Relaxed structures: C

Biaxial strain was applied to a sheet of pure C in its plane. Positive strain is tensile. Only the atoms relaxed in the strained cells.

A sheet of C, relaxed in WC (GPAW):
2
Lattice="-2.4561 0 0 1.228 -2.127 0 0 0 13.0006" pbc="T T F"
C -1.228 -0.709 6.5
C 0 0 6.5

A sheet of C, relaxed in SCAN (VASP):
2
Lattice="-2.4531 0 0 1.2266 -2.1245 0 0 0 13.0006" pbc="T T F"
C -1.227 -0.708 6.5
C 0 0 6.5

A sheet of C, relaxed in AM05 (SIESTA):
2
Lattice="-2.4908 0 0 1.2454 -2.1571 0 0 0 13.0006" pbc="T T F"
C -1.245 -0.719 6.5
C 0 0 6.5

A sheet of C, -1.6% biaxial strain in its plane, relaxed in r2SCAN (VASP):
2
Lattice="-2.4185 0 0 1.2093 -2.0945 0 0 0 13.0006" pbc="T T F"
C -1.209 -0.698 6.5
C 0 0 6.5

A sheet of C, -1.6% biaxial strain in its plane, relaxed in PBEsol (Quantum ESPRESSO):
2
Lattice="-2.4192 0 0 1.2096 -2.0951 0 0 0 13.0006" pbc="T T F"
C -1.21 -0.698 6.5
C 0 0 6.5

A sheet of C, -1.6% biaxial strain in its plane, relaxed in WC (GPAW):
2
Lattice="-2.4168 0 0 1.2084 -2.093 0 0 0 13.0006" pbc="T T F"
C -1.208 -0.698 6.5
C 0 0 6.5

A sheet of C, -1.6% biaxial strain in its plane, relaxed in SCAN (VASP):
2
Lattice="-2.4139 0 0 1.2069 -2.0905 0 0 0 13.0006" pbc="T T F"
C -1.207 -0.697 6.5
C 0 0 6.5

A sheet of C, -1.6% biaxial strain in its plane, relaxed in AM05 (SIESTA):
2
Lattice="-2.451 0 0 1.2255 -2.1227 0 0 0 13.0006" pbc="T T F"
C -1.226 -0.708 6.5
C 0 0 6.5

A sheet of C, -0.8% biaxial strain in its plane, relaxed in r2SCAN (VASP):
2
Lattice="-2.4382 0 0 1.2191 -2.1115 0 0 0 13.0006" pbc="T T F"
C -1.219 -0.704 6.5
C 0 0 6.5

A sheet of C, -0.8% biaxial strain in its plane, relaxed in PBEsol (Quantum ESPRESSO):
2
Lattice="-2.4389 0 0 1.2194 -2.1121 0 0 0 13.0006" pbc="T T F"
C -1.219 -0.704 6.5
C 0 0 6.5

A sheet of C, -0.8% biaxial strain in its plane, relaxed in WC (GPAW):
2
Lattice="-2.4364 0 0 1.2182 -2.11 0 0 0 13.0006" pbc="T T F"
C -1.218 -0.703 6.5
C 0 0 6.5

A sheet of C, -0.8% biaxial strain in its plane, relaxed in SCAN (VASP):
2
Lattice="-2.4335 0 0 1.2167 -2.1075 0 0 0 13.0006" pbc="T T F"
C -1.217 -0.702 6.5
C 0 0 6.5

A sheet of C, -0.8% biaxial strain in its plane, relaxed in AM05 (SIESTA):
2
Lattice="-2.471 0 0 1.2355 -2.1399 0 0 0 13.0006" pbc="T T F"
C -1.235 -0.713 6.5
C 0 0 6.5

A sheet of C, +0.8% biaxial strain in its plane, relaxed in r2SCAN (VASP):
2
Lattice="-2.4775 0 0 1.2388 -2.1456 0 0 0 13.0006" pbc="T T F"
C -1.239 -0.715 6.5
C 0 0 6.5

A sheet of C, +0.8% biaxial strain in its plane, relaxed in WC (GPAW):
2
Lattice="-2.4757 0 0 1.2379 -2.144 0 0 0 13.0006" pbc="T T F"
C -1.238 -0.715 6.5
C 0 0 6.5

A sheet of C, +0.8% biaxial strain in its plane, relaxed in SCAN (VASP):
2
Lattice="-2.4727 0 0 1.2364 -2.1415 0 0 0 13.0006" pbc="T T F"
C -1.236 -0.714 6.5
C 0 0 6.5

A sheet of C, +0.8% biaxial strain in its plane, relaxed in AM05 (SIESTA):
2
Lattice="-2.5108 0 0 1.2554 -2.1744 0 0 0 13.0006" pbc="T T F"
C -1.255 -0.725 6.5
C 0 0 6.5

A sheet of C, +1.6% biaxial strain in its plane, relaxed in r2SCAN (VASP):
2
Lattice="-2.4972 0 0 1.2486 -2.1626 0 0 0 13.0006" pbc="T T F"
C -1.249 -0.721 6.5
C 0 0 6.5

A sheet of C, +1.6% biaxial strain in its plane, relaxed in WC (GPAW):
2
Lattice="-2.4954 0 0 1.2477 -2.1611 0 0 0 13.0006" pbc="T T F"
C -1.248 -0.72 6.5
C 0 0 6.5

A sheet of C, +1.6% biaxial strain in its plane, relaxed in SCAN (VASP):
2
Lattice="-2.4924 0 0 1.2462 -2.1585 0 0 0 13.0006" pbc="T T F"
C -1.246 -0.719 6.5
C 0 0 6.5

A sheet of C, +1.6% biaxial strain in its plane, relaxed in AM05 (SIESTA):
2
Lattice="-2.5308 0 0 1.2654 -2.1917 0 0 0 13.0006" pbc="T T F"
C -1.265 -0.731 6.5
C 0 0 6.5
